Hexagonal Nb3ReS8 from first principles

This crystal was built from W3ReS8 (P-6m2; itself made from WS2 by substitution) by replacing W by Ta, then replacing Ta by Nb.

We optimised the atoms and lattice with plane-wave r2SCAN+D3(BJ) in VASP, keeping the symmetry.

Computing times, on virtual CPUs of a shared Intel Xeon server
Method | k-points | One run
r2SCAN+D3(BJ) (VASP) | 11×11×1 | not given
r2SCAN+D3(BJ) (GPAW) | 11×11×1 | 1.9 min on 8 CPUs
One run is the wall time to compute the 12-atom cell from scratch, at fixed geometry with those k-points, plus any analysis of its bands, orbitals and charges, which differs between methods.

A machine-learned potential finds that this structure, once disturbed, distorts and gains at least 12 meV per atom. The formation energy's elemental references include the S8 molecule. The density of states is a broadened average over interpolated bands, and can be 20% or more from the value at the Fermi level itself.

Property | r2SCAN+D3(BJ)
Formation energy (eV/atom) | −1.062
Volume per atom (Å³) | 19.01
Density of states within 0.4 eV of E_F (states/eV per atom) | 0.63

It has no band gap in r2SCAN+D3(BJ), and the states at the Fermi level are mainly Nb d and Re d.

The crystal is hexagonal (P-6m2). Its primitive cell in POSCAR format:
Nb3ReS8
1.0
-1.6546 -2.8658 0
3.3092 0 0
0 0 24.0486
S Nb Re
8 3 1
Direct
0.3333 0.6667 0.9353
0.6667 0.3333 0.6815
0.3333 0.6667 0.0647
0.6667 0.3333 0.811
0.3333 0.6667 0.4398
0.6667 0.3333 0.189
0.3333 0.6667 0.5602
0.6667 0.3333 0.3185
0.3333 0.6667 0.7467
0.6667 0.3333 0
0.3333 0.6667 0.2533
0.6667 0.3333 0.5